Relaxed structures: YSc5N6

Films of YSc5N6 with (010) faces were cut to different thicknesses. Each has the bulk's composition, and bare surfaces. The in-plane lattice was held at the bulk's, and all atoms relaxed.

YSc5N6 (Cmmm), relaxed in PBEsol (Quantum ESPRESSO):
{"group": "Cmmm", "cell": {"a": 4.548, "b": 13.592, "c": 4.546}, "sites": [["N", "2b", 0, 0.5, 0], ["N", "2d", 0, 0, 0.5], ["N", "4i", 0, 0.1668, 0], ["N", "4j", 0, 0.3276, 0.5], ["Sc", "2a", 0, 0, 0], ["Sc", "4i", 0, 0.3308, 0], ["Sc", "4j", 0, 0.1684, 0.5], ["Y", "2c", 0, 0.5, 0.5]]}

The (010) surface of YSc5N6 (Cmmm), 6.8 Å film, relaxed in r2SCAN (VASP):
12
Lattice="4.5902 0 0 0 4.5914 0 0 0 17.6875" pbc="T T F"
N 2.295 0 6.504
Sc 0 0 6.597
N 0 2.296 6.632
Sc 2.295 2.296 6.597
N 0 0 8.844
Y 2.295 0 8.844
Sc 0 2.296 8.844
N 2.295 2.296 8.844
Sc 0 0 11.091
N 0 2.296 11.055
Sc 2.295 2.296 11.091
N 2.295 0 11.183

The (010) surface of YSc5N6 (Cmmm), 6.8 Å film, relaxed in PBEsol (Quantum ESPRESSO):
12
Lattice="4.5464 0 0 0 4.5478 0 0 0 17.6875" pbc="T T F"
N 2.273 0 6.525
Sc 0 0 6.622
Sc 2.273 2.274 6.622
N 0 2.274 6.655
N 0 0 8.844
Y 2.273 0 8.844
Sc 0 2.274 8.844
N 2.273 2.274 8.844
N 0 2.274 11.033
Sc 0 0 11.065
Sc 2.273 2.274 11.065
N 2.273 0 11.162

The (010) surface of YSc5N6 (Cmmm), 13.6 Å film, relaxed in r2SCAN (VASP):
24
Lattice="4.5902 0 0 0 4.5914 0 0 0 24.4925" pbc="T T F"
N 2.295 0 6.47
Sc 0 0 6.565
N 0 2.296 6.614
Sc 2.295 2.296 6.565
N 0 0 8.802
Y 2.295 0 8.815
Sc 0 2.296 8.8
N 2.295 2.296 8.79
Sc 0 0 11.138
N 0 2.296 11.114
Sc 2.295 2.296 11.128
N 2.295 0 11.179
N 2.295 2.296 13.313
N 0 0 13.379
Sc 2.295 0 13.365
Sc 0 2.296 13.354
Sc 0 0 15.693
N 2.295 0 15.702
N 0 2.296 15.69
Y 2.295 2.296 15.677
N 0 0 17.878
Sc 2.295 0 17.928
Sc 0 2.296 17.928
N 2.295 2.296 18.023

The (010) surface of YSc5N6 (Cmmm), 13.6 Å film, relaxed in PBEsol (Quantum ESPRESSO):
24
Lattice="4.5464 0 0 0 4.5478 0 0 0 24.4925" pbc="T T F"
N 2.273 0 6.522
Sc 0 0 6.623
Sc 2.273 2.274 6.622
N 0 2.274 6.668
N 0 0 8.832
Sc 0 2.274 8.836
N 2.273 2.274 8.821
Y 2.273 0 8.851
N 0 2.274 11.123
Sc 2.273 2.274 11.137
Sc 0 0 11.15
N 2.273 0 11.19
Sc 0 2.274 13.342
N 2.273 2.274 13.303
N 0 0 13.369
Sc 2.273 0 13.355
Y 2.273 2.274 15.642
Sc 0 0 15.656
N 2.273 0 15.672
N 0 2.274 15.661
N 0 0 17.824
Sc 2.273 0 17.87
Sc 0 2.274 17.87
N 2.273 2.274 17.97

The (010) surface of YSc5N6 (Cmmm), 20.4 Å film, relaxed in r2SCAN (VASP):
36
Lattice="4.5902 0 0 0 4.5914 0 0 0 31.2976" pbc="T T F"
Sc 0 0 6.547
N 2.295 0 6.452
Sc 2.295 2.296 6.549
N 0 2.296 6.599
N 0 0 8.785
Y 2.295 0 8.795
Sc 0 2.296 8.78
N 2.295 2.296 8.769
Sc 0 0 11.113
N 0 2.296 11.091
Sc 2.295 2.296 11.108
N 2.295 0 11.156
Sc 2.295 0 13.342
Sc 0 2.296 13.329
N 2.295 2.296 13.285
N 0 0 13.363
Sc 0 0 15.649
N 2.295 0 15.649
N 0 2.296 15.649
Y 2.295 2.296 15.649
N 0 0 17.935
Sc 2.295 0 17.956
Sc 0 2.296 17.969
N 2.295 2.296 18.012
N 2.295 0 20.142
Sc 0 0 20.184
N 0 2.296 20.207
Sc 2.295 2.296 20.19
N 0 0 22.513
Y 2.295 0 22.502
Sc 0 2.296 22.517
N 2.295 2.296 22.529
N 0 2.296 24.698
Sc 2.295 2.296 24.749
Sc 0 0 24.75
N 2.295 0 24.846

The (010) surface of YSc5N6 (Cmmm), 20.4 Å film, relaxed in PBEsol (Quantum ESPRESSO):
36
Lattice="4.5464 0 0 0 4.5478 0 0 0 31.2976" pbc="T T F"
N 2.273 0 6.524
Sc 0 0 6.625
Sc 2.273 2.274 6.626
N 0 2.274 6.671
N 0 0 8.837
Sc 0 2.274 8.839
N 2.273 2.274 8.819
Y 2.273 0 8.855
N 0 2.274 11.126
Sc 2.273 2.274 11.144
Sc 0 0 11.152
N 2.273 0 11.191
Sc 0 2.274 13.348
N 2.273 2.274 13.302
N 0 0 13.381
Sc 2.273 0 13.361
Sc 0 0 15.649
N 2.273 0 15.649
N 0 2.274 15.649
Y 2.273 2.274 15.649
N 0 0 17.917
Sc 2.273 0 17.936
Sc 0 2.274 17.949
N 2.273 2.274 17.995
Sc 0 0 20.145
N 2.273 0 20.107
N 0 2.274 20.172
Sc 2.273 2.274 20.153
Y 2.273 0 22.443
N 0 0 22.46
Sc 0 2.274 22.458
N 2.273 2.274 22.478
N 0 2.274 24.627
Sc 0 0 24.673
Sc 2.273 2.274 24.672
N 2.273 0 24.773
